Relaxed structures: ZnGeAs2

In ZnGeAs2, a fraction x of the As atoms was replaced by Sb. Every composition used one cell of 8 atoms with 4 of these sites, and the atoms and the lattice relaxed.

ZnGeAs2 (I-42d), relaxed in PBEsol (VASP):
{"group": "I-42d", "cell": {"a": 5.661, "c": 11.199}, "sites": [["As", "8d", 0.2488, 0.75, 0.125], ["Ge", "4b", 0, 0, 0.5], ["Zn", "4a", 0, 0, 0]]}

ZnGeAs2 (I-42d), relaxed in vdW-DF3-opt2 (Quantum ESPRESSO):
{"group": "I-42d", "cell": {"a": 5.705, "c": 11.281}, "sites": [["As", "8d", 0.2486, 0.75, 0.125], ["Ge", "4b", 0, 0, 0.5], ["Zn", "4a", 0, 0, 0]]}

ZnGeAs2 (I-42d), relaxed in r2SCANh (VASP):
{"group": "I-42d", "cell": {"a": 5.666, "c": 11.168}, "sites": [["As", "8d", 0.2477, 0.75, 0.625], ["Ge", "4b", 0, 0, 0.5], ["Zn", "4a", 0, 0, 0]]}

ZnGeAs2 (I-42d), relaxed in LDA (SIESTA):
{"group": "I-42d", "cell": {"a": 5.629, "c": 11.171}, "sites": [["As", "8d", 0.2464, 0.75, 0.125], ["Ge", "4b", 0, 0, 0.5], ["Zn", "4a", 0, 0, 0]]}

Zn2Ge2SbAs3 (C2), relaxed in HSE06 (VASP):
{"group": "C2", "cell": {"a": 12.79, "b": 5.779, "c": 5.806, "beta": 116.48}, "sites": [["As", "2a", 0, 0.3743, 0], ["As", "4c", 0.2498, 0.873, 0.2435], ["Ge", "4c", 0.1282, 0.6133, 0.8886], ["Sb", "2b", 0, 0.8772, 0.5], ["Zn", "4c", 0.131, 0.1379, 0.3675]]}

ZnGeSbAs (I212121), relaxed in vdW-DF3-opt2 (Quantum ESPRESSO):
{"group": "I2_12_12_1", "cell": {"a": 5.895, "b": 5.932, "c": 11.772}, "sites": [["As", "4b", 0.25, 0.0028, 0], ["Ge", "4c", 0, 0.25, 0.1186], ["Sb", "4a", 0.2391, 0.5, 0.75], ["Zn", "4c", 0, 0.25, 0.6128]]}

ZnGeSbAs (I212121), relaxed in r2SCAN (GPAW):
{"group": "I2_12_12_1", "cell": {"a": 5.866, "b": 5.903, "c": 11.687}, "sites": [["As", "4b", 0.25, 0.0043, 0], ["Ge", "4c", 0, 0.25, 0.1182], ["Sb", "4a", 0.2413, 0.5, 0.75], ["Zn", "4c", 0, 0.25, 0.6133]]}

ZnGeSbAs (I212121), relaxed in r2SCANh (VASP):
{"group": "I2_12_12_1", "cell": {"a": 5.864, "b": 5.906, "c": 11.643}, "sites": [["As", "4b", 0.25, 0.0065, 0], ["Ge", "4c", 0, 0.25, 0.1181], ["Sb", "4a", 0.2426, 0.5, 0.75], ["Zn", "4c", 0, 0.25, 0.6136]]}

ZnGeSbAs (I212121), relaxed in HSE06 (VASP):
{"group": "I2_12_12_1", "cell": {"a": 5.888, "b": 5.935, "c": 11.681}, "sites": [["As", "4b", 0.25, 0.0087, 0], ["Ge", "4c", 0, 0.25, 0.1183], ["Sb", "4a", 0.2437, 0.5, 0.75], ["Zn", "4c", 0, 0.25, 0.6131]]}

ZnGeSbAs (I212121), relaxed in LDA (SIESTA):
{"group": "I2_12_12_1", "cell": {"a": 5.814, "b": 5.854, "c": 11.655}, "sites": [["As", "4b", 0.25, 0.0008, 0], ["Ge", "4c", 0, 0.25, 0.1187], ["Sb", "4a", 0.2364, 0.5, 0.75], ["Zn", "4c", 0, 0.25, 0.6121]]}

Zn2Ge2Sb3As (C2), relaxed in HSE06 (VASP):
{"group": "C2", "cell": {"a": 13.3, "b": 6.025, "c": 6.003, "beta": 116.32}, "sites": [["As", "2b", 0, 0.6217, 0.5], ["Ge", "4c", 0.1214, 0.3877, 0.3832], ["Sb", "2a", 0, 0.1285, 0], ["Sb", "4c", 0.2496, 0.1264, 0.7535], ["Zn", "4c", 0.1192, 0.8608, 0.8553]]}

ZnGeSb2 (I-42d), relaxed in PBEsol (VASP):
{"group": "I-42d", "cell": {"a": 6.094, "c": 12.123}, "sites": [["Ge", "4b", 0, 0, 0.5], ["Sb", "8d", 0.244, 0.75, 0.125], ["Zn", "4a", 0, 0, 0]]}

ZnGeSb2 (I-42d), relaxed in vdW-DF3-opt2 (Quantum ESPRESSO):
{"group": "I-42d", "cell": {"a": 6.127, "c": 12.19}, "sites": [["Ge", "4b", 0, 0, 0.5], ["Sb", "8d", 0.2443, 0.75, 0.125], ["Zn", "4a", 0, 0, 0]]}

ZnGeSb2 (I-42d), relaxed in r2SCANh (VASP):
{"group": "I-42d", "cell": {"a": 6.092, "c": 12.141}, "sites": [["Ge", "4b", 0, 0, 0.5], ["Sb", "8d", 0.2468, 0.75, 0.125], ["Zn", "4a", 0, 0, 0]]}

ZnGeSb2 (I-42d), relaxed in LDA (SIESTA):
{"group": "I-42d", "cell": {"a": 6.044, "c": 12.07}, "sites": [["Ge", "4b", 0, 0, 0.5], ["Sb", "8d", 0.2418, 0.75, 0.125], ["Zn", "4a", 0, 0, 0]]}
